Relaxed structures: HfWO4

Biaxial strain was applied to HfWO4 in the (110) plane. Positive strain is tensile. Indices refer to the conventional cell of the ordered crystal (P4/mmm). On the cubic axes of the simpler crystal in which W and Hf aren't told apart, (110) is of the type {100}. The atoms and the rest of the lattice relaxed, so that the only stress is the imposed one.

HfWO4 (P4/mmm), +1% biaxial strain in the (110) plane, relaxed in PBEsol (Quantum ESPRESSO):
{"group": "Cmmm", "cell": {"a": 4.963, "b": 5.047, "c": 4.905}, "sites": [["Hf", "2c", 0, 0.5, 0.5], ["O", "8m", 0.25, 0.25, 0.2402], ["W", "2a", 0, 0, 0]]}

HfWO4 (P4/mmm), +2% biaxial strain in the (110) plane, relaxed in PBEsol (Quantum ESPRESSO):
{"group": "Cmmm", "cell": {"a": 4.932, "b": 5.096, "c": 4.954}, "sites": [["Hf", "2c", 0, 0.5, 0.5], ["O", "8m", 0.25, 0.25, 0.2403], ["W", "2a", 0, 0, 0]]}

HfWO4 (P4/mmm), +3% biaxial strain in the (110) plane, relaxed in PBEsol (Quantum ESPRESSO):
{"group": "Cmmm", "cell": {"a": 4.903, "b": 5.146, "c": 5.003}, "sites": [["Hf", "2c", 0, 0.5, 0.5], ["O", "8m", 0.25, 0.25, 0.2404], ["W", "2a", 0, 0, 0]]}

HfWO4 (P4/mmm), +3% biaxial strain in the (110) plane, other dimensions held, relaxed in PBEsol (Quantum ESPRESSO):
{"group": "Cmmm", "cell": {"a": 4.997, "b": 5.146, "c": 5.003}, "sites": [["Hf", "2c", 0, 0.5, 0.5], ["O", "8m", 0.25, 0.25, 0.2403], ["W", "2a", 0, 0, 0]]}
